Relaxed structures: AlCu

In strained AlCu, one Cu atom in 16 was replaced by Fe, Co or Ag. All runs used one cell of 32 atoms, in which the atoms and the lattice normal to the strained plane relaxed.

AlCu (P4/mmm), under +1.5% of biaxial strain in the (001) plane, relaxed in PBEsol (VASP):
{"group": "P4/mmm", "cell": {"a": 2.86, "c": 3.17}, "sites": [["Al", "1a", 0, 0, 0], ["Cu", "1d", 0.5, 0.5, 0.5]]}

Fe substituting for Cu in AlCu (P4/mmm), under +1.5% of biaxial strain in the (001) plane, 1 in 16, relaxed in PBEsol (VASP):
{"group": "I4/mmm", "cell": {"a": 8.09, "c": 12.444}, "sites": [["Al", "16n", 0, 0.2452, 0.3797], ["Al", "16n", 0, 0.2503, 0.1266], ["Cu", "2a", 0, 0, 0], ["Cu", "4c", 0, 0.5, 0], ["Cu", "4d", 0, 0.5, 0.25], ["Cu", "4e", 0, 0, 0.2533], ["Cu", "8f", 0.25, 0.25, 0.25], ["Cu", "8h", 0.2475, 0.2475, 0], ["Fe", "2b", 0, 0, 0.5]]}

Co substituting for Cu in AlCu (P4/mmm), under +1.5% of biaxial strain in the (001) plane, 1 in 16, relaxed in PBEsol (VASP):
{"group": "I4/mmm", "cell": {"a": 8.09, "c": 12.46}, "sites": [["Al", "16n", 0, 0.2451, 0.3785], ["Al", "16n", 0, 0.2509, 0.1257], ["Co", "2b", 0, 0, 0.5], ["Cu", "2a", 0, 0, 0], ["Cu", "4c", 0, 0.5, 0], ["Cu", "4d", 0, 0.5, 0.25], ["Cu", "4e", 0, 0, 0.2501], ["Cu", "8f", 0.25, 0.25, 0.25], ["Cu", "8h", 0.2485, 0.2485, 0]]}

Ag substituting for Cu in AlCu (P4/mmm), under +1.5% of biaxial strain in the (001) plane, 1 in 16, relaxed in PBEsol (VASP):
{"group": "I4/mmm", "cell": {"a": 8.09, "c": 12.956}, "sites": [["Ag", "2b", 0, 0, 0.5], ["Al", "16n", 0, 0.2496, 0.1244], ["Al", "16n", 0, 0.2553, 0.3712], ["Cu", "2a", 0, 0, 0], ["Cu", "4c", 0, 0.5, 0], ["Cu", "4d", 0, 0.5, 0.25], ["Cu", "4e", 0, 0, 0.2492], ["Cu", "8f", 0.25, 0.25, 0.25], ["Cu", "8h", 0.2494, 0.2494, 0]]}
